Ag2AuCu5 (Immm)

This crystal was modelled from Au3Cu5 (Cmmm) by replacing 66.7% of the Au by Ag in an ordered pattern, then rearranging the Au and Ag atoms into a pattern of space group Immm.

How was it computed?
VASP relaxed the cell in r2SCAN, with PBE PAW potentials (Cu, Ag, Au), a 500 eV cutoff, Gaussian smearing of 0.1 eV. A copy was also relaxed with PBEsol (VASP) and the machine-learned potential MACE-MPA-0.

Computing times, on virtual CPUs of a shared Intel Xeon server
Method | k-points | One run
r2SCAN (VASP) | 6×6×6 | not given
r2SCAN (GPAW) | 6×6×6 | 8.5 min on 8 CPUs
PBEsol (VASP) | 6×6×6 | not given
MACE-MPA-0 | n/a | under 1 s on 1 CPU
One run is the wall time to compute the 16-atom cell from scratch, at fixed geometry with those k-points, plus any analysis of its bands, orbitals and charges, which differs between methods.

The density of states is a broadened average over interpolated bands, and can be 20% or more from the value at the Fermi level itself. The k-mesh alone can make changes of about 3% in the density of states, so its trend here is hardly resolved.

Where are the atoms?
The crystal is orthorhombic (Immm). Its primitive cell in extended XYZ format, in Å:
16
Lattice="-3.7222 -3.8737 3.8144 3.7222 -3.8737 3.8144 3.7222 3.8737 3.8144" pbc="T T T"
Cu 0 0 7.626
Cu 0 0 3.817
Cu -1.861 -1.937 3.814
Cu 1.861 1.937 3.814
Cu 1.861 -1.937 7.629
Cu 1.861 -1.937 3.814
Cu 1.851 0 1.907
Cu 1.825 0 5.722
Cu 1.872 -3.874 5.722
Cu 1.897 -3.874 9.536
Ag 3.722 0 7.598
Ag 3.722 0 3.846
Ag 3.722 -2.028 5.722
Ag 0 -1.846 1.907
Au 3.722 -2.007 9.536
Au 0 -1.867 5.722

What does the calculation predict?
Property | r2SCAN | PBEsol | MACE-MPA-0
Formation energy (eV/atom) | 0.048 | 0.035 | 0.050
Volume per atom (Å³) | 13.75 | 13.45 | 14.34
Bulk modulus (GPa) | n/a | n/a | 118
Density of states within 0.4 eV of E_F (states/eV per atom) | 0.26 | 0.27 | n/a

It has no band gap in r2SCAN.

What is known of its stability?
At 0 K, MACE-MPA-0 finds no imaginary vibration at the zone centre. In r2SCAN it is unstable against its elements.